Relaxed structures: GaP

In strained GaP, one P atom in 14 was replaced by Si, Ge or As. All runs used one cell of 28 atoms, in which the atoms and the lattice normal to the strained plane relaxed.

GaP (R-3m), under +0.75% of biaxial strain in the (0001) plane, relaxed in PW91 (GPAW):
{"group": "R-3m", "cell": {"a": 3.856, "c": 19.462}, "sites": [["Ga", "6c", 0, 0, 0.4361], ["P", "6c", 0, 0, 0.0569]]}

Si substituting for P in GaP (R-3m), under +0.75% of biaxial strain in the (0001) plane, 1 in 14, relaxed in PBEsol (VASP):
{"group": "R3", "cell": {"a": 10.203, "c": 19.11}, "sites": [["Ga", "3a", 0, 0, 0.4359], ["Ga", "3a", 0, 0, 0.5646], ["Ga", "9b", 0.0482, 0.2389, 0.1022], ["Ga", "9b", 0.0487, 0.2407, 0.2303], ["Ga", "9b", 0.1407, 0.7135, 0.4358], ["Ga", "9b", 0.1423, 0.7144, 0.5639], ["P", "3a", 0, 0, 0.9402], ["P", "9b", 0.0461, 0.2369, 0.7254], ["P", "9b", 0.0481, 0.238, 0.6103], ["P", "9b", 0.1439, 0.7148, 0.9422], ["P", "9b", 0.1439, 0.7143, 0.0573], ["Si", "3a", 0, 0, 0.0573]]}

Ge substituting for P in GaP (R-3m), under +0.75% of biaxial strain in the (0001) plane, 1 in 14, relaxed in PBEsol (VASP):
{"group": "R3", "cell": {"a": 10.203, "c": 19.148}, "sites": [["Ga", "3a", 0, 0, 0.4357], ["Ga", "3a", 0, 0, 0.5644], ["Ga", "9b", 0.0491, 0.2414, 0.2307], ["Ga", "9b", 0.0494, 0.2439, 0.103], ["Ga", "9b", 0.1402, 0.7132, 0.4357], ["Ga", "9b", 0.1425, 0.7146, 0.5635], ["Ge", "3a", 0, 0, 0.0593], ["P", "3a", 0, 0, 0.9388], ["P", "9b", 0.0456, 0.2359, 0.7253], ["P", "9b", 0.0484, 0.2379, 0.6104], ["P", "9b", 0.1439, 0.7135, 0.0568], ["P", "9b", 0.144, 0.7151, 0.9419]]}

As substituting for P in GaP (R-3m), under +0.75% of biaxial strain in the (0001) plane, 1 in 14, relaxed in PBEsol (VASP):
{"group": "R3", "cell": {"a": 10.203, "c": 19.103}, "sites": [["As", "3a", 0, 0, 0.0599], ["Ga", "3a", 0, 0, 0.4355], ["Ga", "3a", 0, 0, 0.5643], ["Ga", "9b", 0.0484, 0.2398, 0.2315], ["Ga", "9b", 0.0499, 0.247, 0.1034], ["Ga", "9b", 0.1412, 0.713, 0.4355], ["Ga", "9b", 0.1421, 0.7146, 0.5638], ["P", "3a", 0, 0, 0.9384], ["P", "9b", 0.0459, 0.2359, 0.7249], ["P", "9b", 0.048, 0.2378, 0.6093], ["P", "9b", 0.1431, 0.7127, 0.0572], ["P", "9b", 0.1433, 0.7147, 0.9417]]}

As substituting for P in GaP (R-3m), under +0.75% of biaxial strain in the (0001) plane, 1 in 14, relaxed in PW91 (GPAW):
{"group": "R3", "cell": {"a": 10.203, "c": 19.544}, "sites": [["As", "3a", 0, 0, 0.0588], ["Ga", "3a", 0, 0, 0.436], ["Ga", "3a", 0, 0, 0.5639], ["Ga", "9b", 0.0484, 0.2397, 0.231], ["Ga", "9b", 0.0497, 0.2463, 0.1039], ["Ga", "9b", 0.1412, 0.713, 0.436], ["Ga", "9b", 0.142, 0.7147, 0.5632], ["P", "3a", 0, 0, 0.9394], ["P", "9b", 0.046, 0.2361, 0.7238], ["P", "9b", 0.048, 0.2379, 0.6103], ["P", "9b", 0.1431, 0.7128, 0.0563], ["P", "9b", 0.1433, 0.7147, 0.9427]]}
